Crystal record: Sr2SnPbO6 (P4/mmm)

This crystal was derived from Ba2TiPbO6 (P4/mmm; itself made from BaTiO3 by substitution) by replacing Ba by Sr, then replacing Ti by Sn.

Method
The DFT code relaxed the cell in PBE, with the DFT code's soft PAW datasets, plane waves to 420 eV, Gaussian smearing of 0.1 eV. A copy was also relaxed with the machine-learned potential MACE-MPA-0 and r2SCAN.

Computing times, on virtual CPUs of a shared Intel Xeon (Granite Rapids) server
Method | k-points | One run
PBE | 8×8×4 | 27 s on 1 CPU
r2SCAN | 8×8×4 | 96 s on 2 CPUs
MACE-MPA-0 | n/a | under 1 s on 1 CPU
One run is the wall time to compute the 10-atom cell from scratch, at fixed geometry with those k-points, plus any analysis of its bands, orbitals and charges, which differs between methods.

A machine-learned potential finds that this structure, once disturbed, distorts and gains at least 95 meV per atom. The density of states is a broadened average over interpolated bands, and can be 20% or more from the value at the Fermi level itself.

Structure
The crystal is tetragonal (P4/mmm). Its primitive cell in extended XYZ format, in Å:
10
Lattice="4.1948 0 0 0 4.1948 0 0 0 8.4044" pbc="T T T"
O 0 0 2.172
O 2.097 0 0
O 0 2.097 0
O 0 0 6.233
O 2.097 0 4.202
O 0 2.097 4.202
Sn 0 0 4.202
Sr 2.097 2.097 2.175
Sr 2.097 2.097 6.229
Pb 0 0 0

Properties
Property | Method and value
Formation energy (eV/atom) | PBE gives −1.845, MACE-MPA-0 gives −2.043, r2SCAN gives −2.123
Volume per atom (Å³) | PBE gives 14.79, MACE-MPA-0 gives 14.85, r2SCAN gives 14.25
Density of states at E_F (states/eV per atom) | PBE gives 0.04
Highest phonon at Γ (cm⁻¹) | PBE gives 674, MACE-MPA-0 gives 678

It has no band gap in PBE, and the states at the Fermi level are mainly O p.

Stability
At 0 K, PBE finds it unstable, with imaginary vibration at the zone centre (down to 114i cm⁻¹).